Monoclinic PbSiCSn from first principles

PbSiCSn was modelled from GeSiCSn (Cm; itself made from SiC by substitution) by replacing Ge by Pb.

Method
PBEsol: plane-wave DFT (our DFT code), gave the structure
PET-OMat-S: machine-learned potential, relaxed for itself

Computing times, on virtual CPUs of a shared Intel Xeon (Granite Rapids) server
Method | k-points | One run
PBEsol (our DFT code) | 9×6×9 | 3 min on 4 CPUs
r2SCAN (VASP) | 9×6×9 | not given
PET-OMat-S | n/a | under 1 s on 1 CPU
One run is the wall time to compute the 12-atom cell from scratch, at fixed geometry with those k-points, plus any analysis of its bands, orbitals and charges, which differs between methods.

A machine-learned potential finds that this structure, once disturbed, distorts and gains at least 48 meV per atom. The density of states is a broadened average over interpolated bands, and can be 20% or more from the value at the Fermi level itself. The formation energy's elemental references include diamond-cubic C.

Properties
Method | Formation energy (eV/atom) | Volume per atom (Å³) | Density of states within 0.4 eV of E_F (states/eV per atom)
PBEsol | 0.426 | 20.74 | 0.33
PET-OMat-S | 0.444 | 21.45 | n/a

It has no band gap in PBEsol.

Stability
At 0 K, PET-OMat-S finds a vibration that is very soft or unstable. In PBEsol it is unstable against its elements.

Structure
The crystal is monoclinic (Cm). Its primitive cell in POSCAR format:
PbSiCSn
1.0
0 3.2135 0
-0.8161 0 5.7595
13.5953 -1.6068 -1.0589
C Si Pb Sn
3 3 3 3
Direct
0.9102 0.118 0.8205
0.4377 0.5899 0.8753
0.5259 0.1577 0.0517
0.9108 0.443 0.8217
0.8405 0.0221 0.681
0.0618 0.1573 0.1236
0.2515 0.0404 0.503
0.8097 0.5144 0.6195
0.1237 0.8108 0.2474
0.4464 0.9772 0.8929
0.1608 0.3608 0.3216
0.521 0.5583 0.0419